Relaxed structures: ZnTe

Biaxial strain was applied to ZnTe in the (0001) plane. Positive strain is tensile. The atoms and the rest of the lattice relaxed, so that the only stress is the imposed one.

ZnTe (P63mc), -0.5% biaxial strain in the (0001) plane, relaxed in PBE (VASP):
{"group": "P6_3mc", "cell": {"a": 4.338, "c": 7.194}, "sites": [["Te", "2b", "1/3", "2/3", 0.3738], ["Zn", "2b", "1/3", "2/3", 0.0012]]}

ZnTe (P63mc), +0.5% biaxial strain in the (0001) plane, relaxed in PBE (VASP):
{"group": "P6_3mc", "cell": {"a": 4.381, "c": 7.157}, "sites": [["Te", "2b", "1/3", "2/3", 0.375], ["Zn", "2b", "1/3", "2/3", 0]]}

ZnTe (P63mc), +1% biaxial strain in the (0001) plane, relaxed in PBE (VASP):
{"group": "P6_3mc", "cell": {"a": 4.403, "c": 7.14}, "sites": [["Te", "2b", "1/3", "2/3", 0.3755], ["Zn", "2b", "1/3", "2/3", 0.9995]]}

ZnTe (P63mc), +1% biaxial strain in the (0001) plane, other dimensions held, relaxed in PBE (VASP):
{"group": "P6_3mc", "cell": {"a": 4.403, "c": 7.176}, "sites": [["Te", "2b", "1/3", "2/3", 0.3751], ["Zn", "2b", "1/3", "2/3", 0.9999]]}
